TiPTe3 (R-3)

TiPTe3 was derived from TiPSe3 (R-3; itself made from MnPSe3 by substitution) by replacing Se by Te.

Structure relaxed by PBE+D3(BJ) in the program VASP. Also run on that structure: r2SCAN (VASP) and LDA (Quantum ESPRESSO).

Computing times, on virtual CPUs of a shared server
Method | k-points | One run
PBE+D3(BJ) (VASP) | 6×6×6 | not given
LDA (Quantum ESPRESSO) | 6×6×6 | 11 min on 8 CPUs
r2SCAN (VASP) | 6×6×6 | not given
HSE06 (VASP) | 3×3×3 | not given
One run is the wall time to compute the 10-atom cell from scratch, at fixed geometry with those k-points, plus any analysis of its bands, orbitals and charges, which differs between methods.

A machine-learned potential finds that this structure, once disturbed, distorts and gains at least 15 meV per atom. The density of states is a broadened average over interpolated bands, and can be 20% or more from the value at the Fermi level itself. The formation energy's elemental references include orthorhombic P. Bulk TiPTe3 was computed with parallel spins. At its relaxed geometry under PBE+D3(BJ), one antiparallel start ends about 25 meV per magnetic atom higher, and no other order was tried.

data_TiPTe3
_symmetry_space_group_name_H-M 'R-3'
_symmetry_Int_Tables_number 148
_cell_length_a 6.8
_cell_length_b 6.8
_cell_length_c 19.47
_cell_angle_alpha 90
_cell_angle_beta 90
_cell_angle_gamma 120
loop_
_atom_site_label
_atom_site_fract_x
_atom_site_fract_y
_atom_site_fract_z
P1 0 0 0.4434
Ti1 0 0 0.1665
Te1 0.3337 0.0275 0.2565

Property | Method and value
Formation energy (eV/atom) | PBE+D3(BJ) gives −0.255
Spin moment per atom (μB) | PBE+D3(BJ) gives 0.19, r2SCAN gives 0.21, LDA gives 0.00
Volume per atom (Å³) | PBE+D3(BJ) gives 25.99
Density of states at E_F (states/eV per atom) | PBE+D3(BJ) gives 0.55, r2SCAN gives 0.35, LDA gives 0.95

It has no band gap in PBE+D3(BJ), and the states at the Fermi level are mainly Ti d and Te p.